Triclinic C12H14N4O6Hg from first principles

C12H14N4O6Hg was built from C12H14N4O6Zn (P-1) by replacing Zn by Hg.

Our DFT code relaxed the cell in r2SCAN+D3(BJ), with our DFT code's soft PAW datasets, plane waves to 500 eV, Gaussian smearing of 0.02 eV. That geometry also served for G0W0@HSE06 (VASP).

Computing times, on virtual CPUs of a shared AMD EPYC server
Method | k-points | One run
r2SCAN+D3(BJ) (our DFT code) | 5×4×2 | 2 min on 1 CPU
r2SCAN+D3(BJ) (VASP) | 5×4×2 | not given
OFR2 (VASP) | 5×4×2 | not given
r2SCAN (our DFT code) | 5×4×2 | 48 s on 1 CPU
DD-r2SCANH (our DFT code) | 3×2×1 | 90 s on 1 CPU
HSE06+D3(BJ) (our DFT code) | 4×3×2 | 83 s on 2 CPUs
G0W0@HSE06 (VASP) | 3×2×1 | not given
evGW0@r2SCAN (VASP) | 3×2×1 | not given
One run is the wall time to compute the 37-atom cell from scratch, at fixed geometry with those k-points, plus any analysis of its bands, orbitals and charges, which differs between methods. One run of DD-r2SCANH (our DFT code) leaves out the run for its permittivity. Semilocal runs correct the energies, forces and stresses of HSE06+D3(BJ) (our DFT code) for a coarse k-mesh, and a single run's time leaves them out.

The G0W0@HSE06 k-mesh misses a band edge, which was reached by a step of 0.15 eV along the r2SCAN+D3(BJ) bands. Spin-orbit coupling is left out of the properties listed below, though the crystal holds Hg. The formation energy's elemental references include diamond-cubic C.

The crystal is triclinic, P-1 (No. 2), with a = 5.005 Å, b = 6.417 Å, c = 12.449 Å, α = 103.2°, β = 92.2°, γ = 112.3°. Its sites are H 2i (0.035, 0.737, 0.6939), 2i (0.735, 0.283, 0.0297), 2i (0.632, 0.130, 0.1351), 2i (0.814, 0.038, 0.0276), 2i (0.272, 0.296, 0.8793), 2i (0.432, 0.032, 0.3695), 2i (0.728, 0.133, 0.4592); C 2i (0.136, 0.360, 0.2637), 2i (0.389, 0.381, 0.7261), 2i (0.087, 0.346, 0.1506), 2i (0.799, 0.191, 0.0827), 2i (0.556, 0.606, 0.1618), 2i (0.089, 0.240, 0.6596); N 2i (0.396, 0.494, 0.3229), 2i (0.298, 0.471, 0.1005); O 2i (0.622, 0.162, 0.4011), 2i (0.056, 0.248, 0.5600), 2i (0.104, 0.869, 0.2899); Hg 1h (1/2, 1/2, 1/2).

At 0 K, rVV10 in our DFT code finds no imaginary vibration at the zone centre.

Property | Method and value
Band gap (eV) | r2SCAN+D3(BJ) gives 2.45, G0W0@HSE06 gives 5.19
Formation energy (eV/atom) | r2SCAN+D3(BJ) gives −0.386
Volume per atom (Å³) | r2SCAN+D3(BJ) gives 9.64

In r2SCAN+D3(BJ) the gap is indirect; the conduction edge is mainly N p and C p. The self-consistent evGW0@r2SCAN in the program VASP gives a band gap of 5.07 eV. The machine-learned potential MACE-MPA-0+D3(BJ) has no result, as it relaxes the parent to another structure.